Triclinic Mo6PbSe4S4 from first principles

The starting structure is that of Mo6PbS8 (R-3), with half of the S replaced by Se in one ordered arrangement.

We optimised the atoms and lattice with plane-wave PBE in VASP, keeping the symmetry. For comparison we relaxed it with the machine-learned potential PET-OMat-S.

Computing times, on virtual CPUs of a shared server
Method | k-points | One run
PBE (VASP) | 5×5×5 | 3.3 min on 8 CPUs
r2SCAN (VASP) | 5×5×5 | 4.2 min on 16 CPUs
PET-OMat-S | n/a | under 1 s on 1 CPU
One run is the wall time to compute the 15-atom cell from scratch, at fixed geometry with those k-points, plus any analysis of its bands, orbitals and charges, which differs between methods.

The density of states is a broadened average over interpolated bands, and can be 20% or more from the value at the Fermi level itself. The orbitals' densities at the program's own Fermi level add up to more than the PBE density of states. Two such values in three are over 10% too low, and some by half. The formation energy's elemental references include the S8 molecule. The k-mesh alone can make changes of about 3% in the density of states, so its trend here is hardly resolved. A review of the runs doubts the density of states, as the average over energy may be far from the value at the Fermi level itself, and can even change the other way.

{"space_group": "P-1 (No. 2)", "abc_angstrom": [6.691, 6.79, 6.799], "angles": [88.94, 89.74, 89.03], "sites": [["S", "2i", 0.7593, 0.2412, 0.2585], ["S", "2i", 0.1323, 0.275, 0.6177], ["Se", "2i", 0.6232, 0.1163, 0.7485], ["Se", "2i", 0.2477, 0.387, 0.1221], ["Mo", "2i", 0.4413, 0.2389, 0.4225], ["Mo", "2i", 0.2257, 0.5852, 0.4417], ["Mo", "2i", 0.5819, 0.5558, 0.2407], ["Pb", "1a", 0, 0, 0]]}

At 0 K, PET-OMat-S finds a vibration that is very soft or unstable.

Formation energy (eV/atom): PBE gives −0.611, PET-OMat-S gives −0.617
Volume per atom (Å³): PBE gives 20.59, PET-OMat-S gives 20.63
Bulk modulus (GPa): PET-OMat-S gives 52
Density of states within 0.4 eV of E_F (states/eV per atom): PBE gives 0.46

It has no band gap in PBE, and the states at the Fermi level are mainly Mo d. The tight-binding model GFN1-xTB disagrees on the density of states within 0.4 eV of E_F, giving 0.63 states/eV per atom.